Relaxed structures from a DFT study of C on O's site in BeO (P63mc)

They can include metastable forms and reference structures, such as a clean host or a free molecule. Learned potentials proposed many of the starting structures, and made any amorphous part.

A periodic cell (Be52CO51, charge -1, net moment 1 μB), relaxed in DD-RSH-CAM:
104
Lattice="6.7271 6.991 0 -2.6908 9.3213 0 4.0363 2.3303 8.741" pbc="T T T"
Be 0.012 1.548 0.005
Be 1.333 3.879 0.003
Be 0.004 6.209 0.004
Be 5.378 6.225 0.004
Be 1.35 8.543 0.004
Be 2.694 10.876 0.002
Be 1.341 13.207 0.011
Be 4.032 13.216 0.004
O -1.301 8.479 1.641
O 3.964 8.558 1.649
O 0.074 10.862 1.642
O 5.334 10.948 1.64
O 1.338 3.894 1.652
O 4.026 3.879 1.665
O 0.002 6.205 1.661
O 2.684 6.215 1.66
O 5.36 6.218 1.654
O 1.337 8.539 1.661
C 6.781 8.524 1.739
O 2.701 10.883 1.655
O 4.02 13.23 1.656
Be 2.674 3.085 2.184
Be 1.349 5.435 2.19
Be 4.024 5.43 2.186
Be 0.012 7.742 2.197
Be 2.662 7.766 2.192
Be 5.237 7.768 2.2
Be -1.227 10.018 2.167
Be 1.374 10.096 2.192
Be 4.034 10.109 2.185
Be 6.648 10.222 2.193
Be 2.686 12.436 2.186
Be 5.36 12.465 2.192
Be 4.037 14.789 2.183
Be 6.754 8.533 3.61
O 2.687 3.097 3.838
O 1.35 5.439 3.844
O 4.032 5.429 3.84
O 5.323 7.74 3.829
O 8.157 7.718 3.849
O 2.685 7.767 3.847
O 1.368 10.095 3.844
O 4.042 10.101 3.84
O 6.721 10.167 3.83
O 2.693 12.431 3.836
O 5.373 12.443 3.844
O 4.038 14.77 3.837
O 0.01 7.753 3.852
Be 1.34 3.876 4.381
Be 4.031 3.88 4.372
Be 2.691 6.213 4.372
Be 5.384 6.223 4.382
Be 1.348 8.543 4.378
Be 4.044 8.547 4.39
Be 0.003 10.864 4.39
Be 2.698 10.874 4.375
Be 5.385 10.874 4.39
Be 4.036 13.218 4.373
Be 6.73 13.202 4.376
Be 5.39 15.54 4.393
O 4.038 3.883 6.017
O 2.688 6.219 6.019
O 5.386 6.214 6.024
O 1.345 8.545 6.028
O 4.033 8.545 6.029
O 9.428 8.542 6.032
O 2.697 10.869 6.018
O 5.379 10.879 6.03
O 8.073 10.88 6.024
O 4.045 13.21 6.017
O 6.73 13.204 6.026
O 5.387 15.527 6.039
O 6.73 8.544 6.184
Be 2.7 12.425 6.545
Be 2.685 3.103 6.554
Be 4.041 5.444 6.551
Be 2.695 7.772 6.561
Be 5.419 7.787 6.562
Be 8.042 7.786 6.562
Be 1.344 10.102 6.56
Be 4.045 10.093 6.56
Be 6.729 10.057 6.56
Be 5.387 12.424 6.558
Be 8.074 12.424 6.557
Be 4.037 14.765 6.559
Be 6.726 14.761 6.564
O 6.726 5.434 8.211
O 4.034 5.456 8.178
O 2.685 7.778 8.209
O 5.369 7.759 8.239
O 8.087 7.754 8.241
O 4.046 10.09 8.207
O 6.723 10.112 8.236
O 9.401 10.09 8.184
O 2.725 12.41 8.16
O 5.393 12.428 8.205
O 8.074 12.432 8.208
O 6.728 14.759 8.216
O 8.076 17.094 8.21
Be 6.727 8.542 8.725
Be 2.702 10.877 8.736
Be 8.07 10.874 8.738
Be 4.039 13.198 8.738
Be 9.42 13.209 8.731

A periodic cell (Be52CO51, charge -2), relaxed in DD-RSH-CAM:
104
Lattice="6.7271 6.991 0 -2.6908 9.3213 0 4.0363 2.3303 8.741" pbc="T T T"
Be 1.332 3.886 0.012
Be 0.004 6.212 0.007
Be 5.372 6.217 0.013
Be 1.352 8.545 0.008
Be 4.037 8.539 0.012
Be -1.341 8.553 0.004
Be -0.004 10.868 0.006
Be 2.701 10.87 0.009
Be 5.395 10.878 0.006
Be 1.34 13.202 0.015
Be 4.034 13.217 0.01
Be -0.006 1.552 0.102
O 1.386 3.951 1.645
O 5.331 6.149 1.645
O -1.302 8.476 1.635
O 3.96 8.548 1.645
O 0.086 10.86 1.636
O 5.351 10.959 1.636
O 4.027 3.86 1.663
O 0.006 6.215 1.661
O 2.689 6.225 1.661
O 1.334 8.541 1.662
O 2.713 10.878 1.656
O 4.024 13.223 1.657
C 6.729 8.546 1.774
Be 5.326 7.737 2.144
Be -1.288 10.064 2.143
Be 6.731 10.165 2.144
Be 2.664 3.079 2.18
Be 4.02 5.413 2.185
Be 1.358 5.45 2.187
Be 0.003 7.753 2.194
Be 2.676 7.771 2.186
Be 1.375 10.098 2.188
Be 4.074 10.089 2.178
Be 2.691 12.429 2.186
Be 5.37 12.456 2.189
Be 4.029 14.797 2.176
Be 6.728 8.544 3.51
O 2.685 3.097 3.841
O 4.022 5.42 3.845
O 1.351 5.452 3.847
O 8.154 7.718 3.85
O 2.678 7.768 3.847
O 1.37 10.093 3.844
O 4.049 10.099 3.84
O 6.727 10.191 3.85
O 2.694 12.429 3.84
O 5.374 12.451 3.846
O 4.033 14.769 3.837
O 5.301 7.722 3.851
O 0.01 7.758 3.852
Be 1.329 3.876 4.379
Be 4.025 3.877 4.372
Be 2.69 6.217 4.374
Be 5.377 6.232 4.38
Be 1.348 8.543 4.376
Be 4.053 8.536 4.379
Be -0.012 10.861 4.38
Be 2.704 10.869 4.368
Be 5.4 10.871 4.379
Be 4.037 13.222 4.37
Be 6.73 13.207 4.375
Be 5.381 15.553 4.382
O 4.037 3.881 6.019
O 2.688 6.222 6.023
O 5.386 6.209 6.03
O 1.342 8.546 6.031
O 9.425 8.542 6.029
O 4.03 8.551 6.034
O 2.695 10.87 6.017
O 5.375 10.883 6.033
O 8.076 10.883 6.029
O 4.04 13.209 6.019
O 6.73 13.205 6.03
O 5.383 15.527 6.038
O 6.729 8.546 6.204
Be 2.684 3.102 6.566
Be 4.042 5.442 6.563
Be 2.697 7.774 6.562
Be 5.417 7.788 6.558
Be 8.038 7.787 6.562
Be 1.34 10.105 6.56
Be 4.044 10.096 6.561
Be 6.729 10.061 6.559
Be 2.692 12.427 6.56
Be 5.384 12.424 6.56
Be 8.078 12.421 6.563
Be 4.035 14.764 6.561
Be 6.721 14.762 6.564
O 6.726 5.435 8.21
O 4.035 5.469 8.175
O 8.079 7.745 8.238
O 2.683 7.785 8.206
O 5.366 7.767 8.234
O 4.046 10.093 8.207
O 6.719 10.116 8.234
O 9.383 10.077 8.179
O 2.725 12.409 8.171
O 5.395 12.429 8.205
O 8.079 12.435 8.209
O 6.73 14.755 8.216
O 8.074 17.091 8.206
Be 6.725 8.546 8.725

A periodic cell (Be52CO51, charge +4), relaxed in r2SCAN with forces of up to 0.14 eV/Å left:
104
Lattice="6.7271 6.991 0 -2.6908 9.3213 0 4.0363 2.3303 8.741" pbc="T T T"
Be 5.184 10.998 0.075
C 0.49 2.953 1.175
O 1.438 3.822 1.45
O 0.018 6.195 1.641
O 1.355 8.54 1.641
O -1.336 8.564 1.64
O 0.01 10.864 1.628
O 2.674 10.886 1.64
O 4.05 3.872 1.657
O 2.711 6.207 1.658
O 5.377 6.208 1.659
O 4.073 8.559 1.651
O 5.271 10.933 1.697
O 4.048 13.232 1.651
Be 2.828 3.029 2.225
Be 4.029 5.388 2.176
Be 1.353 5.599 2.225
Be 0.026 7.749 2.176
Be 2.66 7.781 2.178
Be 1.392 10.076 2.178
Be 3.918 10.109 2.216
Be 2.728 12.437 2.179
Be 5.371 12.5 2.229
Be 4.056 14.765 2.187
Be 5.061 7.562 2.296
Be -1.041 9.929 2.293
Be 6.18 9.996 2.523
O 2.706 3.107 3.828
O 1.354 5.426 3.8
O 0.026 7.763 3.815
O 2.711 7.77 3.812
O 5.411 7.785 3.793
O 8.093 7.776 3.808
O 1.354 10.097 3.817
O 4.048 10.1 3.834
O 2.702 12.427 3.842
O 5.398 12.433 3.847
O 4.07 14.766 3.825
O 4.061 5.426 3.925
O 6.696 10.097 3.909
Be 4.063 3.838 4.295
Be 2.655 6.248 4.339
Be 5.476 6.224 4.344
Be 1.354 3.897 4.371
Be 1.358 8.549 4.373
Be 6.77 8.528 4.407
Be 4.021 8.568 4.391
Be 0.034 10.864 4.387
Be 2.693 10.864 4.372
Be 4.063 13.21 4.357
Be 6.73 13.214 4.386
Be 5.423 15.511 4.376
Be 5.342 10.924 4.467
Be 4.062 5.477 5.993
O 2.707 6.224 5.998
O 5.429 6.229 6.009
O 1.38 8.548 6.014
O 4.059 8.542 6.005
O 6.763 8.542 6.01
O 9.439 8.542 6.005
O 2.715 10.864 6.001
O 8.084 10.883 6.001
O 4.083 13.205 5.989
O 6.763 13.208 6.018
O 5.428 15.54 5.996
O 5.391 10.878 6.055
O 4.064 3.907 6.191
Be 2.713 7.779 6.547
Be 5.408 7.817 6.511
Be 1.373 10.091 6.549
Be 9.341 10.051 6.51
Be 2.829 12.37 6.495
Be 8.09 12.433 6.543
Be 4.124 14.738 6.494
Be 6.774 14.762 6.545
Be 8.103 7.753 6.552
Be 4.053 10.088 6.566
Be 6.74 10.102 6.556
Be 5.431 12.432 6.555
Be 4.08 3.791 7.98
O 6.834 5.42 8.139
O 2.729 7.75 8.21
O 5.429 7.815 8.155
O 8.105 7.766 8.208
O 4.059 10.087 8.208
O 6.769 10.11 8.207
O 9.436 10.094 8.186
O 2.759 12.402 8.158
O 5.418 12.422 8.197
O 8.112 12.43 8.205
O 6.781 14.759 8.205
O 8.098 17.102 8.205
Be 5.657 6.345 8.465
O 4.248 5.334 8.621
Be 9.447 8.537 8.721
Be 4.061 8.554 8.723
Be 6.785 8.582 8.716
Be 2.721 10.863 8.719
Be 5.406 10.87 8.72
Be 8.102 10.884 8.72
Be 4.094 13.182 8.689
Be 6.721 13.212 8.72
Be 5.467 15.537 8.713
Be 8.092 15.569 8.732

A periodic cell (Be52CO51, charge -1, net moment 1 μB), relaxed in DD-RSH-CAM:
104
Lattice="6.7271 6.991 0 -2.6908 9.3213 0 4.0363 2.3303 8.741" pbc="T T T"
Be -0.003 1.566 0.014
Be 1.335 3.893 -0.001
Be 0.003 6.214 0.003
Be 1.351 8.545 0.006
Be 4.045 8.541 0.002
Be 2.694 10.87 0.004
Be 1.339 13.2 0.009
Be 4.033 13.207 0.001
O 1.377 3.946 1.647
O 5.348 6.142 1.649
O -1.317 8.471 1.642
O 0.011 10.85 1.647
O 5.351 10.948 1.641
O 4.025 3.853 1.663
O 0.004 6.214 1.661
O 2.697 6.225 1.657
O 1.344 8.542 1.663
O 4.031 8.537 1.651
C 6.729 8.601 1.741
O 2.696 10.867 1.656
O 4.023 13.209 1.654
Be 2.666 3.09 2.186
Be 4.015 5.402 2.187
Be 1.361 5.459 2.188
Be 5.313 7.644 2.194
Be 0.014 7.742 2.196
Be 2.691 7.771 2.187
Be -1.278 9.97 2.195
Be 1.357 10.094 2.192
Be 4.06 10.097 2.186
Be 6.726 10.237 2.166
Be 2.687 12.419 2.19
Be 5.367 12.454 2.194
Be 4.029 14.749 2.185
Be 6.725 8.575 3.601
O 2.68 3.099 3.84
O 4.027 5.424 3.841
O 1.353 5.454 3.845
O 5.326 7.729 3.827
O 8.126 7.727 3.828
O 0.004 7.762 3.85
O 2.688 7.773 3.842
O 1.356 10.097 3.843
O 4.049 10.1 3.84
O 6.726 10.195 3.849
O 2.689 12.427 3.84
O 5.374 12.45 3.848
O 4.033 14.763 3.839
Be 1.337 3.891 4.39
Be 4.026 3.879 4.375
Be 2.69 6.219 4.374
Be 5.381 6.218 4.388
Be 1.347 8.544 4.375
Be 4.046 8.545 4.381
Be -0.01 10.87 4.383
Be 2.698 10.871 4.37
Be 5.391 10.884 4.392
Be 4.033 13.213 4.376
Be 6.73 13.207 4.379
Be 5.377 15.539 4.392
O 4.034 3.882 6.018
O 2.688 6.224 6.019
O 5.386 6.215 6.022
O 1.343 8.547 6.026
O 9.419 8.542 6.024
O 4.035 8.55 6.026
O 2.691 10.872 6.017
O 5.376 10.885 6.037
O 8.076 10.885 6.031
O 4.036 13.209 6.022
O 6.727 13.208 6.031
O 5.381 15.528 6.033
O 6.729 8.549 6.176
Be 4.04 5.449 6.55
Be 2.682 3.103 6.557
Be 2.697 7.775 6.557
Be 5.419 7.793 6.558
Be 8.034 7.788 6.56
Be 1.339 10.102 6.555
Be 4.043 10.097 6.558
Be 6.729 10.062 6.559
Be 2.69 12.428 6.553
Be 5.381 12.427 6.563
Be 8.075 12.427 6.561
Be 4.032 14.765 6.561
Be 6.723 14.763 6.562
O 6.723 5.433 8.212
O 4.033 5.47 8.166
O 8.082 7.749 8.234
O 2.685 7.783 8.205
O 5.367 7.77 8.231
O 4.042 10.097 8.208
O 6.726 10.119 8.238
O 9.402 10.085 8.186
O 2.706 12.415 8.179
O 5.384 12.43 8.213
O 8.077 12.434 8.211
O 6.726 14.754 8.214
O 8.073 17.087 8.206
Be 6.727 8.547 8.722
Be 9.413 8.539 8.739
Be 2.692 10.874 8.733
Be 4.024 13.198 8.74
Be 9.425 13.215 8.736
